Relaxed structures: NbCu3

In NbCu3, every Cu atom was replaced by Co or Ag. Each began in the structure of NbCu3, and the atoms and the lattice relaxed within its symmetry.

NbCu3 (Fm-3m), relaxed in WC (Quantum ESPRESSO):
{"group": "Fm-3m", "cell": {"a": 5.916}, "sites": [["Cu", "4b", 0, 0, 0.5], ["Cu", "8c", 0.25, 0.25, 0.25], ["Nb", "4a", 0, 0, 0]]}

NbCu3 (Fm-3m), relaxed in mBEEF (VASP):
{"group": "Fm-3m", "cell": {"a": 5.917}, "sites": [["Cu", "4b", 0, 0, 0.5], ["Cu", "8c", 0.25, 0.25, 0.25], ["Nb", "4a", 0, 0, 0]]}

NbCu3 (Fm-3m), relaxed in SCAN (VASP):
{"group": "Fm-3m", "cell": {"a": 5.928}, "sites": [["Cu", "4b", 0, 0, 0.5], ["Cu", "8c", 0.25, 0.25, 0.25], ["Nb", "4a", 0, 0, 0]]}

NbAg3 (Fm-3m), relaxed in r2SCAN (VASP):
{"group": "Fm-3m", "cell": {"a": 6.515}, "sites": [["Ag", "4b", 0, 0, 0.5], ["Ag", "8c", 0.25, 0.25, 0.25], ["Nb", "4a", 0, 0, 0]]}

NbAg3 (Fm-3m), relaxed in PBEsol (VASP):
{"group": "Fm-3m", "cell": {"a": 6.451}, "sites": [["Ag", "4b", 0, 0, 0.5], ["Ag", "8c", 0.25, 0.25, 0.25], ["Nb", "4a", 0, 0, 0]]}

NbAg3 (Fm-3m), relaxed in WC (Quantum ESPRESSO):
{"group": "Fm-3m", "cell": {"a": 6.469}, "sites": [["Ag", "4b", 0, 0, 0.5], ["Ag", "8c", 0.25, 0.25, 0.25], ["Nb", "4a", 0, 0, 0]]}

NbAg3 (Fm-3m), relaxed in mBEEF (VASP):
{"group": "Fm-3m", "cell": {"a": 6.493}, "sites": [["Ag", "4b", 0, 0, 0.5], ["Ag", "8c", 0.25, 0.25, 0.25], ["Nb", "4a", 0, 0, 0]]}

NbAg3 (Fm-3m), relaxed in SCAN (VASP):
{"group": "Fm-3m", "cell": {"a": 6.496}, "sites": [["Ag", "4b", 0, 0, 0.5], ["Ag", "8c", 0.25, 0.25, 0.25], ["Nb", "4a", 0, 0, 0]]}

NbCo3 (Fm-3m), held on the lattice of NbCu3, spin-polarized, relaxed in r2SCAN (VASP):
{"group": "Fm-3m", "cell": {"a": 5.945}, "sites": [["Co", "4b", 0, 0, 0.5], ["Co", "8c", 0.25, 0.25, 0.25], ["Nb", "4a", 0, 0, 0]]}

NbCo3 (Fm-3m), held on the lattice of NbCu3, spin-polarized, relaxed in PBEsol (VASP):
{"group": "Fm-3m", "cell": {"a": 5.918}, "sites": [["Co", "4b", 0, 0, 0.5], ["Co", "8c", 0.25, 0.25, 0.25], ["Nb", "4a", 0, 0, 0]]}

NbCo3 (Fm-3m), held on the lattice of NbCu3, spin-polarized, relaxed in SCAN (VASP):
{"group": "Fm-3m", "cell": {"a": 5.928}, "sites": [["Co", "4b", 0, 0, 0.5], ["Co", "8c", 0.25, 0.25, 0.25], ["Nb", "4a", 0, 0, 0]]}
